Relaxed structures: Si3GeO8

One point defect at a time was put into Si3GeO8: O vacancy (site 2 of 8); Ge-on-Si antisite (site 2 of 3). The perfect cell has 24 atoms. Its lattice was held, and the atoms relaxed.

Si3GeO8 (P1), relaxed in r2SCAN:
24
Lattice="3.0554 -3.466 -6.133 -3.3282 3.3638 -6.06 3.5174 7.0446 0.025" pbc="T T T"
Si 2.261 6.422 -10.609
O 3.543 5.926 -9.76
Ge -1.224 2.144 -9.178
O 2.514 2.987 -8.214
O 0.341 4.488 -8.225
O 5.291 4.595 -8.249
O 0.128 1.848 -8.113
Si 1.024 3.127 -7.635
O 6.05 3.336 -6.062
O 1.1 3.228 -6.038
O 4.384 1.98 -4.56
O -0.566 1.873 -4.536
Si 0.638 2.95 -4.525
O 2.635 -0.017 -4.285
O 1.202 6.92 -4.236
O 5.018 4.414 -3.867
O 0.067 4.306 -3.843
Si 3.153 1.414 -3.683
O 1.92 2.454 -3.676
Si 1.72 8.351 -3.634
Ge 0.671 5.718 -3.069
O 0.892 -0.484 -2.13
O 2.023 5.422 -2.004
Si 2.919 6.701 -1.526

Si3GeO8 (P1), relaxed in PBEsol:
24
Lattice="3.0611 -3.4555 -6.1468 -3.3349 3.3769 -6.087 3.526 7.0491 0.0115" pbc="T T T"
Si 2.263 6.446 -10.658
O 3.554 5.956 -9.805
Ge -1.223 2.163 -9.209
O 0.337 4.514 -8.259
O 5.298 4.622 -8.283
O 2.535 3.022 -8.228
O 0.142 1.851 -8.15
Si 1.027 3.147 -7.67
O 1.097 3.254 -6.065
O 6.058 3.362 -6.089
O -0.565 1.869 -4.565
O 4.396 1.977 -4.589
Si 0.637 2.961 -4.547
O 2.639 -0.019 -4.312
O 1.204 6.922 -4.276
O 0.046 4.312 -3.854
O 5.007 4.421 -3.878
Si 3.16 1.417 -3.7
O 1.928 2.471 -3.694
Si 1.725 8.358 -3.665
Ge 0.676 5.727 -3.086
O 0.909 -0.463 -2.117
O 2.041 5.415 -2.027
Si 2.927 6.711 -1.547

Si3GeO8 (P1), relaxed in r2SCAN+rVV10:
24
Lattice="3.0791 -3.404 -6.0931 -3.25 3.3831 -6.0136 3.4723 6.9873 -0.05" pbc="T T T"
Si 2.267 6.439 -10.601
O 3.542 5.925 -9.752
Ge -1.133 2.176 -9.096
O 0.461 4.525 -8.246
O 0.284 1.88 -8.12
O 2.654 3.039 -8.077
Si 1.125 3.181 -7.605
O 6.004 3.413 -6.073
O 1.103 3.313 -6.009
O 4.322 1.969 -4.662
O -0.579 1.868 -4.597
Si 0.617 2.955 -4.523
O 2.587 -0.027 -4.297
O 1.158 6.86 -4.282
O 4.917 4.371 -3.851
O 0.016 4.271 -3.786
Si 3.128 1.408 -3.728
O 1.891 2.442 -3.673
Si 1.7 8.295 -3.713
Ge 0.689 5.68 -3.067
O 2.283 8.029 -2.218
O 2.106 5.384 -2.092
O 1.004 -0.444 -1.998
Si 2.947 6.685 -1.576

A neutral O vacancy (site 2 of 8) in Si3GeO8 (P1), 24-atom cell, relaxed in r2SCAN:
23
Lattice="3.0554 -3.466 -6.133 -3.3282 3.3638 -6.06 3.5174 7.0446 0.025" pbc="T T T"
Si 2.226 6.418 -10.616
O 3.469 5.884 -9.737
Ge -1.263 2.147 -9.14
O 2.495 2.738 -8.413
O 0.442 4.454 -8.225
O 5.259 4.612 -8.209
O 0.059 1.838 -8.039
Si 1.098 3.051 -7.675
O 6.018 3.298 -6.071
O 1.193 3.223 -6.042
O 4.329 2 -4.581
Si 0.741 3.113 -4.489
O -0.61 2.232 -4.349
O 1.331 6.943 -4.257
O 2.603 0 -4.235
O 5.009 4.426 -3.877
Si 3.161 1.415 -3.642
O 1.939 2.497 -3.594
Si 1.714 8.392 -3.592
Ge 0.744 5.492 -3.311
O 0.844 -0.454 -2.138
O 2.004 5.4 -2.054
Si 2.856 6.679 -1.54

A neutral O vacancy (site 2 of 8) in Si3GeO8 (P1), 24-atom cell, relaxed in PBEsol:
23
Lattice="3.0611 -3.4555 -6.1468 -3.3349 3.3769 -6.087 3.526 7.0491 0.0115" pbc="T T T"
Si 2.224 6.443 -10.663
O 3.477 5.917 -9.782
Ge -1.268 2.165 -9.168
O 2.509 2.756 -8.439
O 0.44 4.476 -8.257
O 5.264 4.644 -8.242
O 0.064 1.836 -8.069
Si 1.099 3.065 -7.711
O 1.197 3.243 -6.071
O 6.021 3.33 -6.096
O 4.34 1.994 -4.61
Si 0.746 3.124 -4.512
O -0.612 2.242 -4.373
O 2.607 -0.005 -4.26
O 1.338 6.95 -4.298
O 4.99 4.432 -3.884
Si 3.169 1.415 -3.658
O 1.948 2.51 -3.609
Si 1.717 8.403 -3.622
Ge 0.755 5.499 -3.335
O 0.859 -0.425 -2.123
O 2.024 5.397 -2.076
Si 2.862 6.694 -1.56

A neutral O vacancy (site 2 of 8) in Si3GeO8 (P1), 24-atom cell, relaxed in r2SCAN+rVV10:
23
Lattice="3.0791 -3.404 -6.0931 -3.25 3.3831 -6.0136 3.4723 6.9873 -0.05" pbc="T T T"
Si 2.207 6.426 -10.584
O 3.477 5.895 -9.742
Ge -1.2 2.16 -9.021
O 2.608 2.81 -8.396
O 0.514 4.465 -8.202
O 0.208 1.831 -8.041
Si 1.201 3.075 -7.663
O 5.891 3.391 -6.07
O 1.287 3.239 -6.032
O 4.266 1.95 -4.63
Si 0.764 3.138 -4.503
O -0.605 2.279 -4.415
O 1.338 6.917 -4.349
O 2.509 -0.015 -4.208
O 4.872 4.364 -3.822
Si 1.717 8.367 -3.688
Si 3.115 1.395 -3.648
O 1.915 2.496 -3.566
Ge 0.781 5.482 -3.375
O 2.073 5.385 -2.157
O 2.271 8.063 -2.194
O 0.952 -0.446 -1.925
Si 2.864 6.674 -1.578

A neutral Ge-on-Si antisite (site 2 of 3) in Si3GeO8 (P1), 24-atom cell, relaxed in r2SCAN:
24
Lattice="3.0554 -3.466 -6.133 -3.3282 3.3638 -6.06 3.5174 7.0446 0.025" pbc="T T T"
Si 2.293 6.423 -10.674
O 3.45 5.874 -9.683
Ge -1.218 2.167 -9.301
O 0.414 4.638 -8.399
O 0.081 1.801 -8.185
O 5.246 4.568 -8.152
O 2.658 2.9 -7.815
Ge 0.969 3.193 -7.59
O 6.278 3.298 -6.069
O 0.715 3.525 -5.925
O 4.372 2.041 -4.765
O 2.722 -0.029 -4.401
O -0.658 1.832 -4.442
Si 0.5 2.966 -4.437
O 1.088 6.855 -4.075
O 5.028 4.443 -4.006
Si 3.177 1.443 -3.855
O 1.9 2.423 -3.852
O -0.002 4.206 -3.512
Si 1.634 8.303 -3.529
Ge 0.673 5.648 -2.855
O 0.902 -0.377 -2.309
O 2.139 5.378 -1.945
Si 3 6.701 -1.527

A neutral Ge-on-Si antisite (site 2 of 3) in Si3GeO8 (P1), 24-atom cell, relaxed in PBEsol:
24
Lattice="3.0611 -3.4555 -6.1468 -3.3349 3.3769 -6.087 3.526 7.0491 0.0115" pbc="T T T"
Si 2.301 6.446 -10.724
O 3.467 5.913 -9.724
Ge -1.221 2.185 -9.336
O 0.41 4.666 -8.431
O 0.083 1.8 -8.216
O 5.249 4.598 -8.178
O 2.671 2.922 -7.82
Ge 0.966 3.209 -7.624
O 6.297 3.319 -6.096
O 0.699 3.558 -5.954
O 4.394 2.032 -4.792
O -0.65 1.827 -4.465
Si 0.502 2.977 -4.462
O 2.733 -0.034 -4.428
O 1.085 6.864 -4.109
O 5.016 4.45 -4.025
Si 3.189 1.444 -3.874
O 1.917 2.441 -3.885
Si 1.641 8.314 -3.555
O -0.014 4.21 -3.523
Ge 0.673 5.661 -2.87
O 0.909 -0.351 -2.315
O 2.15 5.375 -1.964
Si 3.005 6.712 -1.547

A neutral Ge-on-Si antisite (site 2 of 3) in Si3GeO8 (P1), 24-atom cell, relaxed in r2SCAN+rVV10:
24
Lattice="3.0791 -3.404 -6.0931 -3.25 3.3831 -6.0136 3.4723 6.9873 -0.05" pbc="T T T"
Si 2.328 6.439 -10.664
O 3.467 5.907 -9.646
Ge -1.138 2.206 -9.254
O 0.529 4.663 -8.419
O 0.197 1.827 -8.19
O 5.282 4.607 -8.158
O 2.737 2.923 -7.708
Ge 1.04 3.232 -7.561
O 6.292 3.342 -6.068
O 0.681 3.572 -5.916
O 4.359 2.011 -4.854
O 2.695 -0.033 -4.437
O -0.647 1.817 -4.448
Si 0.496 2.967 -4.439
O 1.039 6.817 -4.083
O 4.923 4.411 -4.038
Si 3.178 1.436 -3.91
O 1.913 2.43 -3.89
Si 1.616 8.263 -3.565
O -0.015 4.172 -3.475
Ge 0.677 5.616 -2.84
O 0.979 -0.314 -2.251
O 2.184 5.351 -2
Si 3.019 6.686 -1.569
